ZrCr3N4 (R-3m)

ZrCr3N4 was derived from ZrTi3N4 (R-3m; itself made from TiN by substitution) by replacing Ti by Cr.

VASP relaxed the cell in PBE, with PBE PAW potentials (N, Cr_pv, Zr_sv), a 520 eV cutoff, Gaussian smearing of 0.1 eV. A copy was also relaxed with the machine-learned potential SevenNet-l3i5.

Computing times, on virtual CPUs of a shared server
Method | k-points | One run
PBE (VASP) | 15×15×15 | 7.6 min on 16 CPUs
SevenNet-l3i5 | n/a | under 1 s on 1 CPU
One run is the wall time to compute the 8-atom cell from scratch, at fixed geometry with those k-points, plus any analysis of its bands, orbitals and charges, which differs between methods.

The density of states is a broadened average over interpolated bands, and can be 20% or more from the value at the Fermi level itself. The spins were started parallel, and another order may lie lower.

Property | PBE | SevenNet-l3i5
Formation energy (eV/atom) | −0.689 | −0.721
Spin moment per atom (μB) | 0.97 | n/a
Volume per atom (Å³) | 9.78 | 9.65
Bulk modulus (GPa) | n/a | 264
Density of states at E_F (states/eV per atom) | 0.46 | n/a

It has no band gap in PBE, and the states at the Fermi level are mainly Cr d. In Quantum ESPRESSO, PBE converged to another spin state. Local-orbital PBE in the program SIESTA disagrees on the formation energy, giving −0.912 eV/atom.

At 0 K, SevenNet-l3i5 finds it unstable, with imaginary vibration at the zone centre (down to 166i cm⁻¹).

The crystal is trigonal (R-3m). Its primitive cell in JSON:
{"lattice_angstrom": [[-3.0682, 0.0, 0.0], [1.5341, -2.6572, 0.0], [1.5341, 0.8857, 9.6009]], "species": ["N", "N", "N", "N", "Cr", "Cr", "Cr", "Zr"], "fractional": [[0.7618, 0.3809, 0.1427], [0.2382, 0.6191, 0.8573], [0.7473, 0.8737, 0.621], [0.2527, 0.1263, 0.379], [0.5023, 0.7512, 0.2535], [0.4977, 0.2488, 0.7465], [0.0, 0.5, 0.5], [0.0, 0.0, 0.0]]}